Relaxed structures: InS

Films of InS with (001) faces were cut to different thicknesses. Each has the bulk's composition, and bare surfaces. The in-plane lattice was held at the bulk's, and all atoms relaxed.

InS (Pnnm), relaxed in PBEsol (GPAW):
{"group": "Pnnm", "cell": {"a": 4.37, "b": 10.657, "c": 3.941}, "sites": [["In", "4g", 0.1202, 0.1199, 0], ["S", "4g", 0.0097, 0.6503, 0]]}

The (001) surface of InS (Pnnm), 3.9 Å film, relaxed in PBEsol (GPAW):
8
Lattice="4.3693 0 0 0 10.6574 0 0 0 14.9746" pbc="T T F"
S 0 2.91 6.021
S 0 7.748 6.021
In 2.185 3.951 6.953
In 2.185 6.707 6.953
In 0 1.378 8.022
In 0 9.279 8.022
S 2.185 2.419 8.953
S 2.185 8.238 8.953

The (001) surface of InS (Pnnm), 5.9 Å film, relaxed in PBEsol (GPAW):
12
Lattice="4.3693 0 0 0 10.6574 0 0 0 16.9491" pbc="T T F"
S 4.264 3.715 6.407
S 0.105 6.942 6.407
In 4.348 1.391 6.781
In 0.021 9.266 6.781
S 2.17 1.591 8.475
In 2.816 4.111 8.475
In 1.553 6.547 8.475
S 2.199 9.067 8.475
In 4.348 1.391 10.168
In 0.021 9.266 10.168
S 4.264 3.715 10.542
S 0.105 6.942 10.542

The (001) surface of InS (Pnnm), 7.9 Å film, relaxed in PBEsol (GPAW):
16
Lattice="4.3693 0 0 0 10.6574 0 0 0 18.9237" pbc="T T F"
S 0 2.867 5.058
S 0 7.79 5.058
In 2.185 3.945 5.939
In 2.185 6.712 5.939
In 0 1.387 7.114
In 0 9.27 7.114
S 2.185 2.468 7.99
S 2.185 8.189 7.99
S 0 2.861 10.934
S 0 7.797 10.934
In 2.185 3.941 11.81
In 2.185 6.716 11.81
In 0 1.383 12.984
In 0 9.274 12.984
S 2.185 2.462 13.866
S 2.185 8.196 13.866
